Relaxed structures from a DFT study of Sr on C's site in SiC (F-43m)

They can include metastable forms and reference structures, such as a clean host or a free molecule. Learned potentials proposed many of the starting structures, and made any amorphous part.

A periodic cell (C35Si36Sr, charge +3, atomic moments summing to 0.5 μB), relaxed in r2SCAN:
72
Lattice="0 -4.3567 8.7134 8.7134 0 4.3567 -4.3567 8.7134 0" pbc="T T T"
C -1.152 3.316 1.048
Si -2.238 4.386 2.183
Si 0.052 6.47 2.191
Si -0.342 2.443 2.416
Si 2.694 -0.571 2.779
C 1.098 3.25 3.237
C 1.042 -1.128 3.314
C -1.136 1.077 3.309
C 3.301 1.101 3.283
C -1.1 5.413 3.273
C 3.255 5.425 3.255
C 1.117 7.609 3.267
Si 6.497 2.196 4.349
Si 4.34 4.349 4.349
Si 2.153 6.479 4.344
Si -0.013 0.01 4.379
Si 4.421 -0.004 4.395
Si 2.177 2.184 4.359
Si -0.019 4.343 4.377
Si -2.193 6.466 4.42
C 3.261 -1.09 5.446
C 1.069 1.124 5.421
C 3.259 3.266 5.433
C 1.093 5.419 5.434
C 5.41 5.458 5.445
C 5.458 1.103 5.462
C -1.109 3.269 5.466
C -3.292 5.421 5.474
C 3.218 7.595 5.481
Si -0.016 -2.167 6.514
Si 6.522 0.014 6.545
Si 2.17 0.078 6.478
Si -0.017 2.191 6.545
Si 4.354 2.202 6.528
Si 2.182 4.341 6.539
Si -2.195 4.357 6.539
Si 0.058 6.542 6.506
Si 4.339 6.517 6.547
C 5.474 -1.083 7.621
C 1.039 -1.042 7.572
C -1.107 1.105 7.629
C 3.267 1.12 7.612
C 1.082 3.262 7.62
C 5.428 3.274 7.63
C -1.071 5.427 7.61
C 3.257 5.438 7.625
C -3.281 3.284 7.658
Si 2.676 -1.619 8.118
Si 6.547 -2.171 8.705
Si -0.015 0.026 8.702
Si 4.407 0.055 8.69
Si -2.195 2.161 8.739
Si 2.174 2.185 8.702
Si 0.032 4.347 8.711
Si 4.335 4.351 8.713
Si 6.492 2.207 8.755
Sr 1.665 -3.286 9.811
C 5.441 -3.261 9.782
C 3.293 -1.076 9.776
C 7.611 -1.079 9.805
C 1.1 1.069 9.785
C 5.44 1.104 9.825
C -1.066 3.24 9.82
C 3.256 3.263 9.8
Si 2.143 4.349 10.845
Si 4.396 -2.171 10.878
Si 2.179 -0.001 10.859
Si 6.531 0.006 10.902
Si 4.324 2.157 10.876
C 7.569 -3.23 11.946
C 5.432 -1.079 11.975
Si 3.989 4.095 12.803

A periodic cell (C35Si36Sr), relaxed in r2SCAN:
72
Lattice="0 -4.3567 8.7134 8.7134 0 4.3567 -4.3567 8.7134 0" pbc="T T T"
C -1.137 3.321 1.022
Sr 1.331 1.297 1.781
Si -2.232 4.4 2.178
Si 0.064 6.486 2.173
Si 2.742 -0.596 2.697
Si -0.562 2.755 2.668
C 3.273 5.429 3.244
C 1.07 -1.106 3.298
C -1.092 1.092 3.28
C 3.343 1.067 3.322
C 1.105 3.328 3.316
C -1.097 5.46 3.264
C 1.142 7.602 3.255
Si 6.535 2.175 4.33
Si 4.358 4.361 4.337
Si 2.202 6.514 4.346
Si 0.003 0.021 4.37
Si 4.434 -0.038 4.401
Si 2.204 2.196 4.397
Si -0.018 4.388 4.407
Si -2.175 6.507 4.417
C 1.101 1.115 5.425
C 3.286 3.282 5.442
C 1.104 5.458 5.437
C 5.423 5.473 5.436
C 3.244 7.608 5.424
C 3.283 -1.094 5.471
C 5.477 1.1 5.462
C -1.099 3.264 5.473
C -3.277 5.428 5.464
Si -0.028 -2.172 6.514
Si 2.192 0.031 6.506
Si 6.564 0.003 6.522
Si -0.003 2.187 6.535
Si 4.362 2.189 6.532
Si -2.193 4.33 6.545
Si 2.186 4.368 6.527
Si 0.037 6.543 6.533
Si 4.338 6.557 6.516
C 1.037 -1.014 7.523
C -1.029 5.396 7.546
C 5.468 -1.082 7.608
C -1.101 1.093 7.604
C 3.271 1.099 7.605
C -3.281 3.212 7.566
C 1.101 3.263 7.609
C 5.4 3.286 7.622
C 3.267 5.46 7.615
Si 2.396 -1.943 8.336
Si 6.537 -2.166 8.692
Si -0.009 0.014 8.678
Si 4.351 -0.021 8.673
Si -2.199 2.18 8.687
Si 2.19 2.179 8.688
Si 6.497 2.208 8.739
Si 0.011 4.35 8.685
Si 4.331 4.365 8.711
C 5.437 -3.277 9.768
C 3.268 -1.114 9.793
C 7.614 -1.078 9.78
C 1.11 1.06 9.775
C 5.422 1.076 9.774
C -1.046 3.225 9.752
C 3.257 3.258 9.784
Si 4.385 -2.195 10.875
Si 2.187 0.004 10.881
Si 6.524 0.005 10.87
Si 4.346 2.157 10.86
Si 2.172 4.351 10.855
C 7.565 -3.255 11.905
C 5.439 -1.089 11.964
Si 4.295 4.328 12.945

A periodic cell (C71Si72Sr), relaxed in r2SCAN:
144
Lattice="-8.7134 -6.535 6.535 -8.7134 -6.535 -6.535 8.7134 -6.535 6.535" pbc="T T T"
Si -6.021 -7.056 -3.802
C -7.674 -7.654 -3.243
C -5.42 -5.401 -3.244
Si -10.865 -8.705 -2.184
Si -6.502 -8.746 -2.145
Si -4.333 -6.58 -2.15
C -5.44 -11.989 -1.075
C -11.943 -9.796 -1.093
C -7.622 -9.825 -1.072
C -3.263 -9.807 -1.083
C -9.796 -7.624 -1.08
C -3.259 -5.457 -1.073
C -5.44 -7.639 -1.032
Si -8.709 -13.068 0.009
Si -4.36 -13.071 0.008
Si -10.875 -10.896 -0.001
Si -6.53 -10.905 0.011
Si -2.177 -10.877 0.02
Si -8.711 -8.721 0.002
Si -4.349 -8.719 0.026
Si -0.014 -8.712 0.023
Si -6.534 -6.547 0.013
Si -2.171 -6.541 0.012
Si -4.369 -4.375 0
Si -2.226 -2.24 -0.012
Sr -15.949 -12.369 0.734
C -5.44 -14.157 1.094
C -11.972 -11.988 1.091
C -7.622 -11.984 1.095
C -3.256 -11.986 1.091
C -9.8 -9.812 1.091
C -5.438 -9.818 1.097
C -1.143 -9.748 1.099
C -7.624 -7.637 1.092
C -3.274 -7.61 1.101
C 1.094 -7.633 1.092
C -1.076 -5.456 1.095
C -5.456 -5.449 1.093
C -3.281 -3.298 1.096
C 1.095 -3.282 1.091
C -1.117 -1.128 1.119
Si -13.039 -15.283 2.234
Si -10.873 -13.083 2.187
Si -6.529 -13.063 2.172
Si -2.177 -13.057 2.197
Si -13.047 -10.896 2.184
Si -8.713 -10.907 2.173
Si -4.35 -10.897 2.183
Si -10.891 -8.725 2.165
Si -6.529 -8.726 2.169
Si -2.196 -8.692 2.195
Si 2.166 -8.711 2.199
Si -8.712 -6.547 2.16
Si -4.361 -6.532 2.17
Si 0.002 -6.543 2.19
Si -2.163 -4.369 2.174
Si 2.183 -4.383 2.195
Si 0.002 -2.206 2.183
Si -0.104 -10.786 2.292
C -9.803 -7.636 3.235
C -11.921 -14.173 3.283
C -3.262 -14.164 3.269
C -7.629 -14.143 3.252
C -9.8 -11.984 3.266
C -5.436 -11.987 3.266
C -1.143 -11.98 3.329
C -11.975 -9.805 3.27
C -7.614 -9.829 3.253
C -3.274 -9.801 3.277
C 1.091 -9.747 3.331
C -5.441 -7.634 3.261
C -1.088 -7.621 3.28
C 3.268 -7.625 3.27
C -3.251 -5.453 3.254
C 1.088 -5.457 3.277
C -1.083 -3.279 3.268
C 3.274 -3.327 3.283
Si -6.517 -15.207 4.309
Si -8.735 -8.767 4.307
Si -6.527 -6.544 4.305
Si -4.308 -4.33 4.309
Si -10.864 -15.261 4.372
Si -8.717 -13.071 4.359
Si -4.344 -13.057 4.356
Si -0.012 -13.061 4.362
Si -10.898 -10.918 4.354
Si -6.528 -10.91 4.353
Si -2.196 -10.883 4.385
Si 2.17 -10.88 4.364
Si -4.357 -8.72 4.358
Si -0.001 -8.691 4.388
Si 4.339 -8.728 4.353
Si -2.17 -6.537 4.358
Si 2.182 -6.537 4.37
Si 0.005 -4.367 4.366
Si 4.363 -4.378 4.372
C -9.814 -18.488 5.422
C -7.658 -16.322 5.42
C -5.44 -14.136 5.44
C -7.62 -11.989 5.444
C 1.095 -11.987 5.445
C -9.804 -9.839 5.442
C -5.44 -9.818 5.442
C -7.611 -7.661 5.406
C -3.26 -7.635 5.442
C 5.42 -7.638 5.445
C -5.409 -5.459 5.405
C -1.088 -5.453 5.45
C -9.792 -14.162 5.457
C -3.278 -11.979 5.468
C -1.091 -9.798 5.458
C 3.267 -9.809 5.455
C 1.093 -7.608 5.47
Si -6.049 -16.904 6.048
Si -9.231 -7.026 6.051
Si -4.304 -15.2 6.52
Si -6.535 -13.069 6.538
Si -2.164 -13.059 6.536
Si -8.711 -10.915 6.535
Si 0.005 -10.888 6.533
Si -6.522 -8.766 6.532
Si -2.175 -8.723 6.547
Si 2.184 -8.711 6.539
Si -4.309 -6.549 6.531
Si -4.357 -10.902 6.552
C -3.251 -14.139 7.63
C -5.454 -11.989 7.628
C -1.075 -11.98 7.623
C -3.257 -9.82 7.635
C 1.09 -9.799 7.623
C -5.407 -7.665 7.601
C -1.087 -7.627 7.623
C -5.411 -16.31 7.654
Si -4.366 -13.071 8.713
Si -2.166 -10.901 8.712
Si 2.181 -10.885 8.694
Si -0.001 -8.716 8.707
Si 4.364 -8.71 8.702
C -3.273 -11.984 9.793
C 1.093 -11.986 9.79
C -1.079 -9.812 9.8
C 3.272 -9.797 9.771
Si -2.216 -13.098 10.846
Si 0.004 -10.898 10.864

A periodic cell (C71Si72Sr, charge +2), relaxed in r2SCAN:
144
Lattice="-8.7134 -6.535 6.535 -8.7134 -6.535 -6.535 8.7134 -6.535 6.535" pbc="T T T"
Si -6.011 -7.127 -3.776
C -7.652 -7.679 -3.216
C -5.362 -5.47 -3.23
Si -10.867 -8.702 -2.192
Si -6.533 -8.797 -2.097
Si -4.268 -6.562 -2.11
C -11.929 -9.792 -1.102
C -7.638 -9.84 -1.056
C -3.289 -9.794 -1.1
C -9.795 -7.622 -1.086
C -5.44 -7.636 -1.059
C -3.23 -5.437 -1.061
Si -10.854 -10.885 -0.009
Si -6.532 -10.91 0.015
Si -2.23 -10.874 -0.02
Si -8.712 -8.714 0.011
Si -4.358 -8.722 0.018
Si -0.006 -8.697 0
Si -6.535 -6.542 0.011
Si -2.159 -6.533 0.017
Si -4.364 -4.367 0
Si -2.213 -2.208 -0.006
Sr -15.427 -11.983 1.087
C -11.939 -11.982 1.088
C -7.625 -11.982 1.088
C -3.276 -11.982 1.088
C -9.794 -9.798 1.098
C -5.45 -9.806 1.099
C -1.161 -9.758 1.053
C -7.619 -7.628 1.094
C -3.283 -7.609 1.091
C 1.097 -7.632 1.079
C -5.452 -5.448 1.088
C -1.064 -5.448 1.088
C -3.282 -3.285 1.085
C 1.096 -3.263 1.096
C -1.161 -1.136 1.123
Si 2.183 -8.719 2.148
Si -10.855 -13.079 2.184
Si -6.532 -13.055 2.16
Si -2.23 -13.09 2.196
Si -12.974 -10.883 2.187
Si -8.705 -10.881 2.188
Si -4.363 -10.89 2.181
Si -0.267 -10.877 2.191
Si -10.868 -8.703 2.183
Si -6.534 -8.709 2.189
Si -2.214 -8.687 2.182
Si -8.701 -6.535 2.179
Si -4.364 -6.528 2.177
Si 0.012 -6.539 2.177
Si -2.158 -4.361 2.159
Si 2.178 -4.372 2.181
Si -0.005 -2.198 2.176
C -7.638 -14.124 3.232
C 1.083 -9.898 3.173
C -3.23 -5.458 3.237
C -11.929 -14.173 3.278
C -3.289 -14.17 3.276
C -9.794 -11.972 3.271
C -5.449 -11.973 3.264
C -1.161 -12.017 3.31
C -11.956 -9.789 3.281
C -7.621 -9.779 3.292
C -3.277 -9.8 3.271
C -9.791 -7.612 3.277
C -5.452 -7.612 3.285
C -1.077 -7.639 3.252
C 3.263 -7.642 3.253
C 1.093 -5.454 3.268
C -1.082 -3.273 3.262
C 3.274 -3.298 3.27
Si -6.533 -15.167 4.273
Si 0 -8.745 4.326
Si -2.154 -6.543 4.344
Si 2.18 -6.545 4.349
Si -4.267 -4.332 4.285
Si -10.867 -15.262 4.368
Si -8.713 -13.058 4.357
Si -4.356 -13.052 4.35
Si -0.005 -13.071 4.373
Si -10.868 -10.887 4.367
Si -6.534 -10.884 4.362
Si -2.212 -10.889 4.383
Si 2.183 -10.925 4.35
Si -8.714 -8.684 4.385
Si -4.364 -8.711 4.359
Si 4.349 -8.718 4.351
Si -6.53 -6.504 4.36
Si 0.001 -4.372 4.354
Si 4.357 -4.378 4.36
C -7.651 -16.286 5.392
C -9.796 -14.156 5.449
C -5.439 -14.132 5.44
C -7.622 -11.976 5.443
C 1.097 -11.992 5.438
C -1.078 -9.817 5.433
C 3.262 -9.818 5.426
C 1.093 -7.651 5.419
C -3.242 -7.64 5.43
C 5.437 -7.63 5.439
C -1.08 -5.458 5.441
C 3.265 -5.456 5.447
C -5.361 -5.424 5.405
C -3.279 -11.98 5.458
C -9.791 -9.791 5.459
C -5.451 -9.788 5.457
C -7.63 -7.532 5.537
Si -6.011 -16.837 5.951
Si -4.268 -15.181 6.511
Si -6.536 -13.058 6.53
Si -2.157 -13.051 6.534
Si -8.702 -10.892 6.534
Si -4.364 -10.897 6.541
Si 0.013 -10.894 6.531
Si -2.155 -8.726 6.528
Si 2.181 -8.721 6.522
Si 8.446 -6.552 6.519
Si -4.26 -6.547 6.524
Si 0.009 -6.548 6.523
Si 4.35 -6.54 6.53
Si -6.53 -8.711 6.563
C -5.36 -16.299 7.607
C -3.23 -14.127 7.632
C -5.453 -11.982 7.623
C -1.062 -11.982 7.622
C -3.23 -9.838 7.613
C 1.095 -9.802 7.616
C -5.36 -7.666 7.638
C -1.081 -7.631 7.613
C 3.264 -7.624 7.612
Si -4.364 -13.067 8.705
Si -2.156 -10.913 8.711
Si 2.179 -10.888 8.7
Si -4.268 -8.783 8.735
Si 0.002 -8.715 8.7
Si 4.356 -8.708 8.693
C -3.279 -11.985 9.787
C 1.097 -11.972 9.807
C -1.081 -9.807 9.796
C 3.274 -9.794 9.77
Si -2.212 -13.075 10.863
Si -0.005 -10.894 10.873
C -1.16 -11.947 11.935

A periodic cell (C71Si72Sr, charge +4), relaxed in r2SCAN:
144
Lattice="-8.7134 -6.535 6.535 -8.7134 -6.535 -6.535 8.7134 -6.535 6.535" pbc="T T T"
C -9.81 -7.635 -5.422
Si -6.048 -7.03 -3.871
C -5.434 -5.432 -3.254
C -7.643 -7.64 -3.25
Si -4.354 -10.903 -2.165
Si -10.872 -8.703 -2.187
Si -6.524 -8.777 -2.111
Si -4.295 -6.556 -2.116
Si -8.706 -6.532 -2.139
C -9.803 -11.982 -1.084
C -5.442 -11.982 -1.083
C -11.961 -9.796 -1.094
C -7.636 -9.825 -1.068
C -3.263 -9.804 -1.086
C -9.797 -7.622 -1.086
C -5.442 -7.63 -1.069
C -3.251 -5.436 -1.071
Si -13.034 -13.068 0.006
Si -8.714 -13.061 0.01
Si -10.877 -10.89 0.001
Si -6.531 -10.903 0.013
Si -2.211 -10.896 0.005
Si -8.715 -8.717 0.009
Si -4.355 -8.725 0.011
Si 0.003 -8.677 0.004
Si -6.536 -6.54 0.017
Si -2.164 -6.531 0.008
Si -4.368 -4.364 0.005
Si -2.231 -2.236 -0.018
C -9.802 -14.159 1.09
C -5.443 -14.158 1.09
C -11.973 -11.983 1.091
C -7.623 -11.982 1.091
C -3.27 -11.981 1.091
Sr 1.152 -12.007 1.145
C -9.802 -9.805 1.091
C -5.442 -9.805 1.093
C -1.104 -9.787 1.066
C -7.623 -7.631 1.092
C -3.281 -7.606 1.083
C 1.09 -7.619 1.091
C -5.452 -5.444 1.092
C -1.081 -5.447 1.091
C -3.279 -3.285 1.098
C 1.092 -3.277 1.092
Si -4.353 -15.238 2.171
Si -10.874 -13.073 2.181
Si -6.532 -13.061 2.17
Si -2.209 -13.066 2.176
Si -13.034 -10.899 2.176
Si -8.713 -10.901 2.172
Si -4.368 -10.891 2.182
Si -10.891 -8.725 2.172
Si -6.529 -8.716 2.174
Si -2.236 -8.655 2.198
Si 2.177 -8.679 2.175
Si -8.709 -6.54 2.169
Si -4.369 -6.527 2.177
Si 0.004 -6.522 2.184
Si -2.165 -4.362 2.174
Si 2.178 -4.375 2.184
Si 0.007 -2.216 2.178
Si -0.457 -10.434 2.626
C -11.96 -14.168 3.274
C -3.261 -14.157 3.267
C -7.636 -14.141 3.252
C -9.803 -11.979 3.266
C -5.442 -11.983 3.266
C -1.096 -12 3.28
C -11.984 -9.806 3.267
C -7.61 -9.82 3.255
C -3.283 -9.796 3.276
C 1.11 -9.795 3.277
C -9.803 -7.631 3.255
C -5.447 -7.621 3.269
C -1.089 -7.614 3.273
C 3.266 -7.625 3.266
C -3.253 -5.456 3.255
C 1.09 -5.448 3.275
C -1.084 -3.27 3.266
C 3.27 -3.284 3.273
Si -6.522 -15.187 4.295
Si -4.354 -13.062 4.347
Si -10.891 -10.901 4.348
Si -8.725 -8.773 4.301
Si 4.341 -8.725 4.348
Si -6.537 -6.531 4.323
Si -4.296 -4.336 4.301
Si -10.873 -15.26 4.369
Si -8.717 -13.061 4.356
Si -6.53 -10.902 4.356
Si -2.232 -10.872 4.417
Si 2.177 -10.898 4.394
Si -4.372 -8.704 4.369
Si -0.012 -8.657 4.419
Si -2.178 -6.527 4.37
Si 2.184 -6.527 4.36
Si -0.003 -4.367 4.361
C -9.813 -18.496 5.433
C -7.646 -16.322 5.431
C -5.443 -14.148 5.445
C -7.623 -11.982 5.442
C -9.802 -9.816 5.445
C 3.265 -9.806 5.448
C -7.601 -7.634 5.438
C -3.269 -7.623 5.449
C 5.432 -7.633 5.441
C -5.436 -5.464 5.438
C -9.798 -14.158 5.451
C -3.278 -11.992 5.461
C 1.092 -11.982 5.455
C -5.447 -9.805 5.451
C -1.089 -9.799 5.463
C 1.103 -7.607 5.463
Si -6.083 -16.966 6.077
Si -9.156 -6.976 6.095
Si -4.297 -15.193 6.517
Si -6.537 -13.058 6.532
Si -2.164 -13.063 6.54
Si -8.708 -10.907 6.533
Si -4.366 -10.899 6.542
Si -6.535 -8.752 6.542
Si -2.176 -8.704 6.545
Si 2.183 -8.711 6.543
Si 4.347 -6.538 6.536
Si 0.004 -10.889 6.55
C -5.435 -16.33 7.645
C -3.252 -14.143 7.634
C -5.45 -11.983 7.624
C -1.08 -11.983 7.627
C -3.248 -9.824 7.616
C 1.09 -9.797 7.626
C -5.429 -7.641 7.604
Si -4.367 -13.065 8.71
Si -2.163 -10.902 8.712
Si 2.177 -10.886 8.702
Si -4.294 -8.777 8.731
Si -0.003 -8.711 8.708
C -3.278 -11.973 9.791
C 1.092 -11.981 9.798
C -1.084 -9.808 9.803
C 3.272 -9.797 9.79
Si -2.233 -13.092 10.836
Si 0.006 -10.896 10.857

A periodic cell (C71Si72Sr, charge +1, atomic moments summing to 0.4 μB), relaxed in r2SCAN:
144
Lattice="-8.7134 -6.535 6.535 -8.7134 -6.535 -6.535 8.7134 -6.535 6.535" pbc="T T T"
Si -5.996 -7.134 -3.761
C -7.662 -7.666 -3.226
C -5.366 -5.455 -3.229
Si -10.866 -8.703 -2.191
Si -6.521 -8.781 -2.111
Si -4.283 -6.572 -2.118
C -11.916 -9.79 -1.103
C -7.636 -9.833 -1.062
C -3.293 -9.793 -1.1
C -9.796 -7.618 -1.086
C -3.236 -5.44 -1.064
C -5.442 -7.635 -1.043
Si -10.856 -10.883 -0.01
Si -6.535 -10.907 0.013
Si -2.234 -10.874 -0.02
Si -8.714 -8.713 0.008
Si -4.362 -8.718 0.022
Si -0.008 -8.702 -0.002
Si -6.535 -6.544 0.014
Si -2.162 -6.533 0.016
Si -4.366 -4.368 -0.001
Si -2.216 -2.208 -0.007
Sr -15.435 -11.982 1.084
C -11.943 -11.982 1.088
C -7.628 -11.982 1.088
C -3.28 -11.982 1.088
C -9.794 -9.798 1.099
C -5.453 -9.806 1.099
C -1.168 -9.757 1.056
C -7.625 -7.627 1.096
C -3.282 -7.608 1.093
C 1.095 -7.631 1.077
C -5.455 -5.448 1.088
C -1.068 -5.447 1.089
C -3.281 -3.285 1.083
C 1.095 -3.262 1.098
C -1.168 -1.136 1.121
Si 2.183 -8.721 2.147
Si -10.857 -13.079 2.186
Si -6.535 -13.057 2.164
Si -2.235 -13.09 2.197
Si -12.981 -10.878 2.19
Si -8.708 -10.881 2.188
Si -4.368 -10.89 2.18
Si -0.271 -10.876 2.193
Si -10.873 -8.701 2.179
Si -6.535 -8.707 2.187
Si -2.217 -8.685 2.183
Si -8.704 -6.534 2.181
Si -4.365 -6.524 2.179
Si 0.009 -6.54 2.175
Si -2.163 -4.36 2.162
Si 2.178 -4.373 2.185
Si -0.008 -2.193 2.177
C -7.633 -14.131 3.241
C 1.077 -9.894 3.177
C -3.238 -5.451 3.242
C -11.921 -14.173 3.28
C -3.294 -14.169 3.276
C -9.795 -11.972 3.272
C -5.452 -11.97 3.262
C -1.167 -12.014 3.311
C -11.956 -9.788 3.282
C -7.623 -9.779 3.291
C -3.281 -9.798 3.271
C -9.794 -7.613 3.277
C -5.454 -7.613 3.282
C -1.08 -7.637 3.254
C 3.26 -7.641 3.254
C 1.088 -5.455 3.267
C -1.083 -3.272 3.26
C 3.272 -3.313 3.274
Si -6.517 -15.187 4.292
Si 2.182 -10.923 4.35
Si -0.003 -8.742 4.327
Si -2.159 -6.539 4.344
Si 2.178 -6.544 4.348
Si -4.288 -4.316 4.298
Si -10.866 -15.261 4.368
Si -8.713 -13.062 4.357
Si -0.008 -13.07 4.369
Si -4.361 -13.046 4.352
Si -10.872 -10.889 4.368
Si -6.536 -10.885 4.363
Si -2.216 -10.886 4.384
Si -8.717 -8.685 4.384
Si -4.367 -8.709 4.36
Si 4.347 -8.719 4.351
Si -6.531 -6.505 4.362
Si -0.001 -4.367 4.354
Si 4.353 -4.381 4.359
C -7.663 -16.299 5.403
C -5.441 -14.109 5.437
C -7.626 -11.973 5.444
C 1.095 -11.992 5.439
C -1.08 -9.816 5.433
C 3.26 -9.816 5.429
C -3.242 -7.641 5.43
C 1.091 -7.649 5.42
C 5.433 -7.63 5.44
C -1.081 -5.457 5.441
C 3.262 -5.456 5.447
C -5.366 -5.442 5.407
C -9.797 -14.156 5.452
C -3.28 -11.975 5.46
C -9.793 -9.791 5.458
C -5.454 -9.787 5.457
C -7.636 -7.535 5.535
Si -5.989 -16.825 5.934
Si -4.286 -15.191 6.496
Si -6.535 -13.054 6.526
Si -2.161 -13.053 6.535
Si -8.705 -10.889 6.536
Si -4.365 -10.894 6.544
Si 0.009 -10.894 6.531
Si -2.158 -8.726 6.531
Si 2.179 -8.721 6.525
Si -4.267 -6.551 6.522
Si 8.441 -6.553 6.517
Si 0.006 -6.547 6.524
Si 4.346 -6.538 6.53
Si -6.531 -8.708 6.565
C -5.364 -16.3 7.619
C -3.237 -14.131 7.627
C -5.456 -11.981 7.624
C -1.066 -11.982 7.623
C -3.235 -9.833 7.617
C 1.089 -9.801 7.615
C -5.363 -7.666 7.632
C -1.081 -7.63 7.614
C 3.261 -7.62 7.611
Si -4.365 -13.07 8.701
Si -2.16 -10.911 8.711
Si 2.179 -10.883 8.696
Si -4.281 -8.776 8.746
Si 0.002 -8.715 8.705
Si 4.351 -8.711 8.688
C 3.272 -9.793 9.748
C -3.281 -11.987 9.786
C 1.096 -11.972 9.807
C -1.083 -9.809 9.797
Si -2.216 -13.077 10.861
Si -0.007 -10.892 10.878
C -1.167 -11.95 11.934

A periodic cell (C71Si72Sr, charge +3, atomic moments summing to 0.4 μB), relaxed in r2SCAN:
144
Lattice="-8.7134 -6.535 6.535 -8.7134 -6.535 -6.535 8.7134 -6.535 6.535" pbc="T T T"
C -9.813 -7.642 -5.418
Si -6.048 -7.018 -3.879
C -5.429 -5.425 -3.252
C -7.643 -7.64 -3.25
Si -10.872 -8.702 -2.187
Si -6.521 -8.77 -2.119
Si -4.298 -6.557 -2.121
Si -8.708 -6.532 -2.142
C -9.803 -11.98 -1.083
C -5.441 -11.981 -1.084
C -11.962 -9.795 -1.093
C -7.633 -9.822 -1.07
C -3.264 -9.802 -1.087
C -9.796 -7.622 -1.084
C -5.442 -7.629 -1.068
C -3.252 -5.439 -1.071
Si -13.034 -13.068 0.007
Si -8.712 -13.061 0.009
Si -10.876 -10.89 0.002
Si -6.529 -10.902 0.011
Si -2.203 -10.891 0.002
Si -8.713 -8.716 0.009
Si -4.353 -8.721 0.013
Si 0.001 -8.679 0.009
Si -6.534 -6.539 0.015
Si -2.167 -6.532 0.01
Si -4.366 -4.362 0.005
Si -2.22 -2.226 -0.019
C -9.801 -14.155 1.09
C -5.442 -14.157 1.092
C -11.972 -11.982 1.092
C -7.621 -11.981 1.091
C -3.266 -11.981 1.091
C -9.801 -9.805 1.091
C -5.442 -9.806 1.091
C -1.106 -9.78 1.06
C -7.62 -7.631 1.091
C -3.28 -7.606 1.087
C 1.09 -7.618 1.093
C -5.452 -5.443 1.092
C -1.081 -5.445 1.091
C -3.278 -3.284 1.095
C 1.093 -3.273 1.09
Sr 1.05 -12.025 1.16
Si -10.873 -13.072 2.182
Si -6.53 -13.06 2.171
Si -2.201 -13.068 2.178
Si -13.035 -10.898 2.178
Si -8.711 -10.9 2.173
Si -4.365 -10.89 2.182
Si -10.888 -8.721 2.171
Si -6.529 -8.717 2.175
Si -2.224 -8.663 2.201
Si 2.177 -8.681 2.179
Si -8.71 -6.542 2.166
Si -4.368 -6.528 2.175
Si 0.002 -6.52 2.187
Si -2.166 -4.359 2.172
Si 2.179 -4.371 2.183
Si 0.004 -2.211 2.176
Si -0.483 -10.399 2.664
C -9.801 -7.629 3.246
C -11.955 -14.166 3.274
C -3.262 -14.158 3.268
C -7.636 -14.141 3.253
C -9.802 -11.979 3.266
C -5.441 -11.983 3.266
C -1.097 -12.01 3.287
C -11.981 -9.804 3.267
C -7.613 -9.818 3.255
C -3.291 -9.796 3.275
C 1.126 -9.79 3.282
C -5.446 -7.619 3.268
C -1.088 -7.6 3.275
C 3.267 -7.623 3.265
C -3.255 -5.453 3.256
C 1.092 -5.445 3.274
C -1.084 -3.269 3.268
C 3.271 -3.285 3.273
Si -6.522 -15.187 4.297
Si -4.35 -13.059 4.349
Si -8.727 -8.76 4.311
Si -6.537 -6.533 4.325
Si -4.297 -4.334 4.302
Si -10.872 -15.258 4.367
Si -8.716 -13.06 4.357
Si -10.889 -10.901 4.351
Si -6.529 -10.899 4.355
Si -2.219 -10.869 4.404
Si 2.179 -10.893 4.39
Si -4.371 -8.705 4.367
Si -0.015 -8.668 4.407
Si 4.342 -8.722 4.35
Si -2.175 -6.525 4.369
Si 2.183 -6.528 4.362
Si -0.001 -4.365 4.361
Si 4.362 -4.369 4.367
C -9.815 -18.484 5.425
C -7.641 -16.322 5.431
C -5.442 -14.149 5.443
C -7.62 -11.982 5.443
C -9.8 -9.825 5.443
C 3.267 -9.806 5.449
C -7.585 -7.637 5.433
C -3.267 -7.622 5.449
C 5.425 -7.631 5.441
C -5.433 -5.461 5.437
C -9.796 -14.157 5.45
C -3.276 -11.987 5.461
C 1.093 -11.98 5.455
C -5.445 -9.806 5.45
C -1.088 -9.798 5.474
C 1.099 -7.607 5.462
Si -6.102 -16.99 6.102
Si -9.182 -7.009 6.054
Si -4.297 -15.19 6.517
Si -6.536 -13.059 6.534
Si -2.164 -13.061 6.539
Si -8.709 -10.905 6.531
Si -4.364 -10.897 6.541
Si -6.532 -8.745 6.538
Si -2.175 -8.706 6.547
Si 2.183 -8.709 6.541
Si 4.349 -6.537 6.535
Si 0.003 -10.886 6.551
C -5.429 -16.326 7.643
C -3.254 -14.142 7.634
C -5.45 -11.982 7.623
C -1.078 -11.983 7.626
C -3.251 -9.822 7.619
C 1.093 -9.796 7.627
C -5.423 -7.641 7.601
Si -4.366 -13.064 8.711
Si -2.164 -10.902 8.711
Si 2.177 -10.886 8.703
Si -4.298 -8.771 8.733
Si -0.004 -8.711 8.706
Si 4.362 -8.704 8.704
C -3.277 -11.976 9.79
C 1.092 -11.981 9.797
C -1.082 -9.806 9.801
C 3.272 -9.795 9.792
Si -2.221 -13.091 10.845
Si 0.004 -10.897 10.858
